Relaxed structures: CsK3H4

Biaxial strain was applied to CsK3H4 in the (001) plane. Positive strain is tensile. The atoms and the rest of the lattice relaxed, so that the only stress is the imposed one.

CsK3H4 (I4/mmm), relaxed in PBEsol (our DFT code):
{"group": "I4/mmm", "cell": {"a": 5.846, "c": 11.523}, "sites": [["Cs", "2a", 0, 0, 0], ["H", "4c", 0, 0.5, 0], ["H", "4e", 0, 0, 0.2661], ["K", "2b", 0, 0, 0.5], ["K", "4d", 0, 0.5, 0.25]]}

CsK3H4 (I4/mmm), relaxed in LDA (Quantum ESPRESSO):
{"group": "I4/mmm", "cell": {"a": 5.703, "c": 11.247}, "sites": [["Cs", "2a", 0, 0, 0], ["H", "4c", 0, 0.5, 0], ["H", "4e", 0, 0, 0.2665], ["K", "2b", 0, 0, 0.5], ["K", "4d", 0, 0.5, 0.25]]}

CsK3H4 (I4/mmm), relaxed in r2SCAN+D3(BJ) (our DFT code):
{"group": "I4/mmm", "cell": {"a": 5.859, "c": 11.562}, "sites": [["Cs", "2a", 0, 0, 0], ["H", "4c", 0, 0.5, 0], ["H", "4e", 0, 0, 0.267], ["K", "2b", 0, 0, 0.5], ["K", "4d", 0, 0.5, 0.25]]}

CsK3H4 (I4/mmm), +0.8% biaxial strain in the (001) plane, relaxed in r2SCAN (our DFT code):
{"group": "I4/mmm", "cell": {"a": 5.964, "c": 11.636}, "sites": [["Cs", "2a", 0, 0, 0], ["H", "4c", 0, 0.5, 0], ["H", "4e", 0, 0, 0.2668], ["K", "2b", 0, 0, 0.5], ["K", "4d", 0, 0.5, 0.25]]}

CsK3H4 (I4/mmm), +0.8% biaxial strain in the (001) plane, relaxed in PBEsol (our DFT code):
{"group": "I4/mmm", "cell": {"a": 5.893, "c": 11.492}, "sites": [["Cs", "2a", 0, 0, 0], ["H", "4c", 0, 0.5, 0], ["H", "4e", 0, 0, 0.266], ["K", "2b", 0, 0, 0.5], ["K", "4d", 0, 0.5, 0.25]]}

CsK3H4 (I4/mmm), +0.8% biaxial strain in the (001) plane, relaxed in LDA (Quantum ESPRESSO):
{"group": "I4/mmm", "cell": {"a": 5.749, "c": 11.223}, "sites": [["Cs", "2a", 0, 0, 0], ["H", "4c", 0, 0.5, 0], ["H", "4e", 0, 0, 0.2664], ["K", "2b", 0, 0, 0.5], ["K", "4d", 0, 0.5, 0.25]]}

CsK3H4 (I4/mmm), +1.6% biaxial strain in the (001) plane, relaxed in r2SCAN (our DFT code):
{"group": "I4/mmm", "cell": {"a": 6.011, "c": 11.607}, "sites": [["Cs", "2a", 0, 0, 0], ["H", "4c", 0, 0.5, 0], ["H", "4e", 0, 0, 0.2668], ["K", "2b", 0, 0, 0.5], ["K", "4d", 0, 0.5, 0.25]]}

CsK3H4 (I4/mmm), +1.6% biaxial strain in the (001) plane, relaxed in PBEsol (our DFT code):
{"group": "I4/mmm", "cell": {"a": 5.939, "c": 11.462}, "sites": [["Cs", "2a", 0, 0, 0], ["H", "4c", 0, 0.5, 0], ["H", "4e", 0, 0, 0.266], ["K", "2b", 0, 0, 0.5], ["K", "4d", 0, 0.5, 0.25]]}

CsK3H4 (I4/mmm), +1.6% biaxial strain in the (001) plane, relaxed in LDA (Quantum ESPRESSO):
{"group": "I4/mmm", "cell": {"a": 5.795, "c": 11.199}, "sites": [["Cs", "2a", 0, 0, 0], ["H", "4c", 0, 0.5, 0], ["H", "4e", 0, 0, 0.2663], ["K", "2b", 0, 0, 0.5], ["K", "4d", 0, 0.5, 0.25]]}

CsK3H4 (I4/mmm), +2.4% biaxial strain in the (001) plane, relaxed in r2SCAN (our DFT code):
{"group": "I4/mmm", "cell": {"a": 6.058, "c": 11.579}, "sites": [["Cs", "2a", 0, 0, 0], ["H", "4c", 0, 0.5, 0], ["H", "4e", 0, 0, 0.2667], ["K", "2b", 0, 0, 0.5], ["K", "4d", 0, 0.5, 0.25]]}

CsK3H4 (I4/mmm), +2.4% biaxial strain in the (001) plane, relaxed in PBEsol (our DFT code):
{"group": "I4/mmm", "cell": {"a": 5.986, "c": 11.432}, "sites": [["Cs", "2a", 0, 0, 0], ["H", "4c", 0, 0.5, 0], ["H", "4e", 0, 0, 0.266], ["K", "2b", 0, 0, 0.5], ["K", "4d", 0, 0.5, 0.25]]}

CsK3H4 (I4/mmm), +2.4% biaxial strain in the (001) plane, relaxed in LDA (Quantum ESPRESSO):
{"group": "I4/mmm", "cell": {"a": 5.84, "c": 11.176}, "sites": [["Cs", "2a", 0, 0, 0], ["H", "4c", 0, 0.5, 0], ["H", "4e", 0, 0, 0.2663], ["K", "2b", 0, 0, 0.5], ["K", "4d", 0, 0.5, 0.25]]}

CsK3H4 (I4/mmm), +2.4% biaxial strain in the (001) plane, relaxed in r2SCAN+D3(BJ) (our DFT code):
{"group": "I4/mmm", "cell": {"a": 5.999, "c": 11.489}, "sites": [["Cs", "2a", 0, 0, 0], ["H", "4c", 0, 0.5, 0], ["H", "4e", 0, 0, 0.2667], ["K", "2b", 0, 0, 0.5], ["K", "4d", 0, 0.5, 0.25]]}

CsK3H4 (I4/mmm), +2.4% biaxial strain in the (001) plane, other dimensions held, relaxed in r2SCAN (our DFT code):
{"group": "I4/mmm", "cell": {"a": 6.058, "c": 11.666}, "sites": [["Cs", "2a", 0, 0, 0], ["H", "4c", 0, 0.5, 0], ["H", "4e", 0, 0, 0.2668], ["K", "2b", 0, 0, 0.5], ["K", "4d", 0, 0.5, 0.25]]}

CsK3H4 (I4/mmm), +2.4% biaxial strain in the (001) plane, other dimensions held, relaxed in PBEsol (our DFT code):
{"group": "I4/mmm", "cell": {"a": 5.986, "c": 11.523}, "sites": [["Cs", "2a", 0, 0, 0], ["H", "4c", 0, 0.5, 0], ["H", "4e", 0, 0, 0.266], ["K", "2b", 0, 0, 0.5], ["K", "4d", 0, 0.5, 0.25]]}

CsK3H4 (I4/mmm), +2.4% biaxial strain in the (001) plane, other dimensions held, relaxed in LDA (Quantum ESPRESSO):
{"group": "I4/mmm", "cell": {"a": 5.84, "c": 11.247}, "sites": [["Cs", "2a", 0, 0, 0], ["H", "4c", 0, 0.5, 0], ["H", "4e", 0, 0, 0.2663], ["K", "2b", 0, 0, 0.5], ["K", "4d", 0, 0.5, 0.25]]}
